Sr2Pd4AuGa3 (P-4m2)

The starting structure is a calculated one from the Alexandria database (agm004532931).

We optimised the atoms and lattice with plane-wave r2SCAN in our DFT code, keeping the symmetry. We then ran the hybrid HSEsol (our DFT code) on the result. For comparison we relaxed it with PBEsol (our DFT code) and the machine-learned potential PET-MAD-S 1.6.

Computing times, on virtual CPUs of a shared AMD EPYC server
Method | k-points | One run
r2SCAN (our DFT code) | 7×7×3 | 53 s on 1 CPU
r2SCAN (VASP) | 7×7×3 | not given
PBEsol (our DFT code) | 7×7×3 | 29 s on 1 CPU
r2SCAN+SOC (our DFT code) | 7×7×3 | 86 s on 2 CPUs
rMS-RPBEl (VASP) | 7×7×3 | not given
HSEsol (our DFT code) | 7×7×3 | 68 s on 6 CPUs
HSE06 (our DFT code) | 7×7×3 | 55 s on 6 CPUs
PET-MAD-S 1.6 | n/a | under 1 s on 1 CPU
One run is the wall time to compute the 10-atom cell from scratch, at fixed geometry with those k-points, plus any analysis of its bands, orbitals and charges, which differs between methods.

HSEsol tends to make a metal's bands too wide and its moments too large, so a GGA is often nearer to measurement. HSEsol is HSE06's screened hybrid on PBEsol in place of PBE. The density of states is a broadened average over interpolated bands, and can be 20% or more from the value at the Fermi level itself. The k-mesh alone can make changes of about 3% in the density of states, so its trend here is hardly resolved.

Property | Method and value
Formation energy (eV/atom) | r2SCAN gives −0.712, PBEsol gives −0.664, PET-MAD-S 1.6 gives −0.712
Bulk modulus (GPa) | PBEsol gives 90, PET-MAD-S 1.6 gives 86
Density of states within 0.4 eV of E_F (states/eV per atom) | r2SCAN gives 0.43, PBEsol gives 0.47, HSEsol gives 0.38

At 0 K, PBEsol finds no imaginary vibration at the zone centre.

The crystal is tetragonal (P-4m2). Its primitive cell in extended XYZ format, in Å:
10
Lattice="0 -4.3833 0 4.3833 0 0 0 0 10.5361" pbc="T T T"
Ga 0 0 5.268
Ga 0 -2.192 9.288
Ga 2.192 0 1.248
Sr 0 -2.192 2.669
Sr 2.192 0 7.868
Pd 0 0 0
Pd 2.192 -2.192 0
Pd 0 -2.192 6.823
Pd 2.192 0 3.713
Au 2.192 -2.192 5.268